Crystal record: CoNiZrTiO6 (R3)

This crystal was built from CoNiTi2O6 (R3; itself made from NiTiO3 by substitution) by replacing 50% of the Ti by Zr in an ordered pattern.

GPAW relaxed the cell in PBEsol, with GPAW's PBE PAW data sets, plane waves to 800 eV, Gaussian smearing of 0.1 eV. That geometry also served for r2SCAN (Quantum ESPRESSO). A copy was also relaxed with the machine-learned potential CHGNet 0.3.0.

Computing times, on virtual CPUs of a shared server
Method | k-points | One run
PBEsol (GPAW) | 8×8×8 | 6 min on 8 CPUs
r2SCAN (Quantum ESPRESSO) | 8×8×8 | not given
CHGNet 0.3.0 | n/a | under 1 s on 1 CPU
One run is the wall time to compute the 10-atom cell from scratch, at fixed geometry with those k-points, plus any analysis of its bands, orbitals and charges, which differs between methods.

Bulk CoNiZrTiO6 was computed with parallel spins. At its relaxed geometry under PBEsol, one antiparallel start ends within 15 meV per magnetic atom, so the true order is left open.

The crystal is trigonal (R3). Its primitive cell in POSCAR format:
CoNiZrTiO6
1.0
-4.5362 2.5829 1.4912
-4.5362 0 -2.9825
-4.5362 -2.5829 1.4912
O Zr Ti Co Ni
6 1 1 1 1
Direct
0.7724 0.047 0.4286
0.047 0.4286 0.7724
0.4286 0.7724 0.047
0.26 0.9454 0.5356
0.9454 0.5356 0.26
0.5356 0.26 0.9454
0.8607 0.8607 0.8607
0.1441 0.1441 0.1441
0.3558 0.3558 0.3558
0.6503 0.6503 0.6503

Band gap (eV): PBEsol gives 0.24, r2SCAN gives 0.00
Formation energy (eV/atom): PBEsol gives −2.163
Spin moment per atom (μB): PBEsol gives 0.50, r2SCAN gives 0.31
Volume per atom (Å³): PBEsol gives 10.48, CHGNet 0.3.0 gives 11.14

The PBEsol gap is so narrow that the bands may be crossed or inverted. Local-orbital PBE in the program CP2K has no result, as it didn't converge within the allowed steps.

At 0 K, CHGNet 0.3.0 finds no imaginary vibration in a supercell of 80 atoms.